Trigonal Hf2TaSe3Te3 from first principles

The starting structure is that of HfSe2 (P-3m1), with 1/2 of the Se replaced by Te and 1/3 of the Hf replaced by Ta in one ordered arrangement.

How was it computed?
We optimised the atoms and lattice with plane-wave r2SCAN+rVV10 in VASP, keeping the symmetry. We then ran the hybrid HSE06 (VASP) on the result. For comparison we relaxed it with rev-vdW-DF2 (VASP).

Computing times, on virtual CPUs of a shared Intel Xeon server
Method | k-points | One run
r2SCAN+rVV10 (VASP) | 10×10×2 | 4.3 min on 16 CPUs
rev-vdW-DF2 (VASP) | 10×10×2 | 3.3 min on 16 CPUs
r2SCAN (VASP) | 10×10×2 | 12 min on 2 CPUs
TM (VASP) | 10×10×2 | 6.7 min on 2 CPUs
HSE06 (VASP) | 10×10×2 | 18 min on 16 CPUs
One run is the wall time to compute the 9-atom cell from scratch, at fixed geometry with those k-points, plus any analysis of its bands, orbitals and charges, which differs between methods. HSE06 (VASP) takes its exact exchange from every second k-point along each axis.

HSE06 tends to make a metal's bands too wide and its moments too large, so a GGA is often nearer to measurement. The density of states is a broadened average over interpolated bands, and can be 20% or more from the value at the Fermi level itself.

Where are the atoms?
The crystal is trigonal, P3m1 (No. 156), with a = 3.759 Å, c = 19.673 Å. Its sites are Se 1c (2/3, 1/3, 0.2539), 1c (2/3, 1/3, 0.5855), 1b (1/3, 2/3, 0.7436); Te 1b (1/3, 2/3, 0.0942), 1b (1/3, 2/3, 0.4212), 1c (2/3, 1/3, 0.9069); Hf 1a (0, 0, 0.0005), 1a (0, 0, 0.6646); Ta 1a (0, 0, 0.3296).

What does the calculation predict?
Property | Method and value
Formation energy (eV/atom) | r2SCAN+rVV10 gives −1.022, rev-vdW-DF2 gives −0.876
Volume per atom (Å³) | r2SCAN+rVV10 gives 26.75, rev-vdW-DF2 gives 26.11
Density of states at E_F (states/eV per atom) | r2SCAN+rVV10 gives 0.39, HSE06 gives 0.31, rev-vdW-DF2 gives 0.44

It has no band gap in r2SCAN+rVV10, and the states at the Fermi level are mainly Ta d and Hf d. It has none in HSE06 either.